SnGeW2O10 (Pm)

SnGeW2O10 was modelled from SnWO5 (Pmc21; itself made from Ta2O5 by substitution) by replacing 50% of the Sn by Ge in an ordered pattern.

VASP relaxed the cell in PBE, with PBE PAW potentials (O, Ge_d, Sn_d, W_sv), a 520 eV cutoff, Gaussian smearing of 0.02 eV. A copy was also relaxed with the machine-learned potential SevenNet-0.

Computing times, on virtual CPUs of a shared server
Method | k-points | One run
PBE (VASP) | 7×4×2 | 5.7 min on 2 CPUs
SevenNet-0 | n/a | under 1 s on 1 CPU
One run is the wall time to compute the 14-atom cell from scratch, at fixed geometry with those k-points, plus any analysis of its bands, orbitals and charges, which differs between methods.

An atom moved by 1.2 Å as the cell relaxed, so its bonds may not be those that it was built with. A machine-learned potential finds that this structure, once disturbed, distorts and gains at least 18 meV per atom. Spin-orbit coupling is left out of the properties listed below, though the crystal holds W.

Monoclinic, Pm (No. 6), with a = 6.146 Å, b = 3.755 Å, c = 11.080 Å, β = 96.5°
O 1a (0.825, 0, 0.1694), 1a (0.663, 0, 0.8437), 1a (0.361, 0, 0.3331), 1a (0.040, 0, 0.5943), 1b (0.127, 1/2, 0.2194), 1b (0.392, 1/2, 0.7655), 1b (0.647, 1/2, 0.2975), 1b (0.916, 1/2, 0.7713), 1b (0.703, 1/2, 0.0128), 1b (0.331, 1/2, 0.4971)
Ge 1b (0.827, 1/2, 0.1742)
Sn 1b (0.132, 1/2, 0.6382)
W 1b (0.671, 1/2, 0.8475), 1b (0.363, 1/2, 0.3359)

At 0 K, SevenNet-0 finds it unstable, with imaginary vibration in a supercell of 56 atoms (down to 96i cm⁻¹).

Band gap (eV): PBE gives 0.84
Formation energy (eV/atom): PBE gives −1.732
Volume per atom (Å³): PBE gives 18.15, SevenNet-0 gives 18.20
Bulk modulus (GPa): SevenNet-0 gives 19

In PBE the gap is indirect; the valence edge is mainly O p.